Relaxed structures: TiNbMo5

The amount of Cr in TiNbMo5 was varied, by putting it in place of one Mo atom (site 4 of 5) in cells of 28, 14 and 7 atoms. In each cell the atoms and the lattice relaxed.

TiNbMo5 (Fmm2), relaxed in r2SCAN+rVV10:
{"group": "Fmm2", "cell": {"a": 3.159, "b": 4.518, "c": 31.272}, "sites": [["Mo", "4a", 0, 0, 0.2884], ["Mo", "4a", 0, 0, 0.4281], ["Mo", "4a", 0, 0, 0.568], ["Mo", "4a", 0, 0, 0.8578], ["Mo", "4a", 0, 0, 0.9984], ["Nb", "4a", 0, 0, 0.1414], ["Ti", "4a", 0, 0, 0.7179]]}

TiNbMo5 (Fmm2), relaxed in HSE06:
{"group": "Fmm2", "cell": {"a": 3.152, "b": 4.499, "c": 31.284}, "sites": [["Mo", "4a", 0, 0, 0.2887], ["Mo", "4a", 0, 0, 0.4281], ["Mo", "4a", 0, 0, 0.5677], ["Mo", "4a", 0, 0, 0.8579], ["Mo", "4a", 0, 0, 0.9984], ["Nb", "4a", 0, 0, 0.1414], ["Ti", "4a", 0, 0, 0.718]]}

Cr substituting for Mo (site 4 of 5) in TiNbMo5 (Fmm2), 5% Cr, relaxed in r2SCAN:
28
Lattice="3.158 4.5018 -0.0014 3.158 -4.5018 0.0014 0 2.256 -15.6755" pbc="T T T"
Mo 3.158 0.005 -13.552
Mo 1.579 2.256 -13.556
Mo 4.737 2.256 -13.556
Mo 3.158 4.507 -13.553
Nb 3.158 -2.248 -11.231
Nb 1.58 0.005 -11.238
Nb 4.736 0.005 -11.238
Nb 3.158 2.257 -11.232
Ti 3.158 0.002 -8.825
Ti 1.581 2.254 -8.814
Ti 4.734 2.254 -8.814
Ti 3.158 4.506 -8.836
Mo 3.158 -2.244 -6.605
Mo 1.595 0.002 -6.594
Mo 4.721 0.002 -6.594
Mo 3.158 2.248 -6.607
Cr 3.158 0.001 -4.457
Mo 1.579 2.252 -4.461
Mo 4.737 2.252 -4.461
Mo 3.158 4.503 -4.459
Mo 3.158 -2.243 -2.278
Mo 1.595 0 -2.294
Mo 4.721 0 -2.294
Mo 3.158 2.242 -2.279
Mo 3.158 0 -0.068
Mo 1.579 2.251 -0.07
Mo 4.737 2.251 -0.07
Mo 3.158 4.502 -0.074

Cr substituting for Mo (site 4 of 5) in TiNbMo5 (Fmm2), 5% Cr, relaxed in PBEsol:
28
Lattice="3.1336 4.4689 -0.001 3.1336 -4.4689 0.001 0 2.238 -15.5522" pbc="T T T"
Mo 3.134 0.004 -13.436
Mo 1.567 2.239 -13.438
Mo 4.701 2.239 -13.438
Mo 3.134 4.473 -13.436
Nb 3.134 -2.232 -11.139
Nb 1.568 0.003 -11.143
Nb 4.7 0.003 -11.143
Nb 3.134 2.239 -11.14
Ti 3.134 0.001 -8.756
Ti 1.567 2.236 -8.751
Ti 4.7 2.236 -8.751
Ti 3.134 4.471 -8.761
Mo 3.134 -2.229 -6.565
Mo 1.582 0 -6.553
Mo 4.686 0 -6.553
Mo 3.134 2.23 -6.567
Cr 3.134 0 -4.429
Mo 1.567 2.235 -4.431
Mo 4.7 2.235 -4.431
Mo 3.134 4.469 -4.43
Mo 3.134 -2.227 -2.261
Mo 1.582 0 -2.275
Mo 4.686 0 -2.275
Mo 3.134 2.227 -2.262
Mo 3.134 0.001 -0.064
Mo 1.567 2.235 -0.065
Mo 4.7 2.235 -0.065
Mo 3.134 4.47 -0.069

Cr substituting for Mo (site 4 of 5) in TiNbMo5 (Fmm2), 5% Cr, relaxed in r2SCAN+rVV10:
28
Lattice="3.1504 4.49 -0.0016 3.1504 -4.49 0.0016 0 2.2505 -15.6376" pbc="T T T"
Mo 3.15 0.005 -13.516
Mo 1.575 2.251 -13.521
Mo 4.726 2.251 -13.521
Mo 3.15 4.496 -13.518
Nb 3.15 -2.241 -11.201
Nb 1.577 0.005 -11.209
Nb 4.724 0.005 -11.209
Nb 3.15 2.252 -11.202
Ti 3.15 0.001 -8.806
Ti 1.581 2.248 -8.795
Ti 4.72 2.248 -8.795
Ti 3.15 4.495 -8.817
Mo 3.15 -2.238 -6.591
Mo 1.591 0.002 -6.581
Mo 4.71 0.002 -6.581
Mo 3.15 2.242 -6.593
Mo 1.575 2.246 -4.451
Mo 4.726 2.246 -4.451
Cr 3.15 0.001 -4.446
Mo 3.15 4.491 -4.449
Mo 3.15 -2.237 -2.272
Mo 1.591 0 -2.288
Mo 4.71 0 -2.288
Mo 3.15 2.237 -2.274
Mo 3.15 0 -0.067
Mo 1.575 2.245 -0.07
Mo 4.726 2.245 -0.07
Mo 3.15 4.491 -0.073

Cr substituting for Mo (site 4 of 5) in TiNbMo5 (Fmm2), 5% Cr, relaxed in HSE06:
28
Lattice="3.1435 4.4833 -0.0008 3.1435 -4.4833 0.0008 0 2.2443 -15.6067" pbc="T T T"
Mo 3.144 0.003 -13.498
Mo 1.572 2.244 -13.507
Mo 4.715 2.244 -13.507
Mo 3.144 4.486 -13.501
Nb 3.144 -2.244 -11.18
Nb 1.575 0.003 -11.196
Nb 4.712 0.003 -11.196
Nb 3.144 2.249 -11.18
Ti 3.144 -0.002 -8.791
Ti 1.58 2.243 -8.763
Ti 4.707 2.243 -8.763
Ti 3.144 4.489 -8.823
Mo 3.144 -2.24 -6.566
Mo 1.591 0.001 -6.558
Mo 4.696 0.001 -6.558
Mo 3.144 2.242 -6.568
Cr 3.144 0.001 -4.43
Mo 1.572 2.242 -4.439
Mo 4.715 2.242 -4.439
Mo 3.144 4.483 -4.434
Mo 3.144 -2.237 -2.264
Mo 1.59 0 -2.287
Mo 4.698 0 -2.287
Mo 3.144 2.236 -2.264
Mo 3.144 -0.001 -0.068
Mo 1.572 2.242 -0.072
Mo 4.715 2.242 -0.072
Mo 3.144 4.484 -0.071

Cr substituting for Mo (site 4 of 5) in TiNbMo5 (Fmm2), 10% Cr, relaxed in r2SCAN:
14
Lattice="-3.1506 0 0 0 4.5001 0 0 -2.25 -15.5748" pbc="T T T"
Mo 0 0 -13.471
Mo -1.575 2.25 -13.476
Nb -1.575 0 -11.163
Nb 0 2.25 -11.151
Ti 0 0 -8.756
Ti -1.575 2.25 -8.731
Mo -1.575 0 -6.506
Mo 0 2.25 -6.535
Cr 0 0 -4.426
Mo -1.575 2.25 -4.433
Mo -1.575 0 -2.326
Mo 0 2.25 -2.291
Mo 0 0 -0.093
Mo -1.575 2.25 -0.09

Cr substituting for Mo (site 4 of 5) in TiNbMo5 (Fmm2), 10% Cr, relaxed in PBEsol:
14
Lattice="-3.1264 0 0 0 4.4671 0 0 -2.2335 -15.4542" pbc="T T T"
Mo 0 0 -13.357
Mo -1.563 2.234 -13.361
Nb -1.563 0 -11.067
Nb 0 2.234 -11.061
Ti 0 0 -8.683
Ti -1.563 2.234 -8.672
Mo -1.563 0 -6.466
Mo 0 2.234 -6.498
Cr 0 0 -4.399
Mo -1.563 2.234 -4.404
Mo -1.563 0 -2.307
Mo 0 2.234 -2.275
Mo 0 0 -0.089
Mo -1.563 2.234 -0.085

Cr substituting for Mo (site 4 of 5) in TiNbMo5 (Fmm2), 10% Cr, relaxed in r2SCAN+rVV10:
14
Lattice="-3.1431 0 0 0 4.4885 0 0 -2.2442 -15.5364" pbc="T T T"
Mo 0 0 -13.436
Mo -1.572 2.244 -13.441
Nb -1.572 0 -11.133
Nb 0 2.244 -11.122
Ti 0 0 -8.736
Ti -1.572 2.244 -8.712
Mo -1.572 0 -6.492
Mo 0 2.244 -6.522
Cr 0 0 -4.415
Mo -1.572 2.244 -4.423
Mo -1.572 0 -2.321
Mo 0 2.244 -2.285
Mo 0 0 -0.092
Mo -1.572 2.244 -0.089

Cr substituting for Mo (site 4 of 5) in TiNbMo5 (Fmm2), 10% Cr, relaxed in HSE06:
14
Lattice="-3.1369 0 0 0 4.4759 0 0 -2.238 -15.5252" pbc="T T T"
Mo 0 0 -13.435
Mo -1.568 2.238 -13.447
Nb -1.568 0 -11.142
Nb 0 2.238 -11.113
Ti 0 0 -8.759
Ti -1.568 2.238 -8.675
Mo -1.568 0 -6.478
Mo 0 2.238 -6.501
Cr 0 0 -4.403
Mo -1.568 2.238 -4.415
Mo -1.568 0 -2.324
Mo 0 2.238 -2.276
Mo 0 0 -0.09
Mo -1.568 2.238 -0.093

Cr substituting for Mo (site 4 of 5) in TiNbMo5 (Fmm2), 20% Cr, relaxed in r2SCAN:
7
Lattice="1.5688 2.244 0 -1.5688 2.244 0 1.5688 0 15.402" pbc="T T T"
Mo 0 2.244 2.056
Nb 1.569 2.244 4.385
Ti 0 2.244 6.808
Mo 1.569 2.244 9.041
Cr 0 2.244 11.023
Mo 1.569 2.244 13.036
Mo 0 2.244 15.259

Cr substituting for Mo (site 4 of 5) in TiNbMo5 (Fmm2), 20% Cr, relaxed in PBEsol:
7
Lattice="1.5562 2.2277 0 -1.5562 2.2277 0 1.5562 0 15.2877" pbc="T T T"
Mo 0 2.228 2.051
Nb 1.556 2.228 4.358
Ti 0 2.228 6.756
Mo 1.556 2.228 8.961
Cr 0 2.228 10.935
Mo 1.556 2.228 12.941
Mo 0 2.228 15.149

Cr substituting for Mo (site 4 of 5) in TiNbMo5 (Fmm2), 20% Cr, relaxed in r2SCAN+rVV10:
7
Lattice="1.565 2.2382 0 -1.565 2.2382 0 1.565 0 15.3637" pbc="T T T"
Mo 0 2.238 2.053
Nb 1.565 2.238 4.376
Ti 0 2.238 6.789
Mo 1.565 2.238 9.016
Cr 0 2.238 10.995
Mo 1.565 2.238 13.004
Mo 0 2.238 15.222

Cr substituting for Mo (site 4 of 5) in TiNbMo5 (Fmm2), 20% Cr, relaxed in HSE06:
7
Lattice="1.5623 2.2292 0 -1.5623 2.2292 0 1.5623 0 15.3718" pbc="T T T"
Mo 0 2.229 2.045
Nb 1.562 2.229 4.374
Ti 0 2.229 6.785
Mo 1.562 2.229 9.032
Cr 0 2.229 11.007
Mo 1.562 2.229 13.012
Mo 0 2.229 15.232
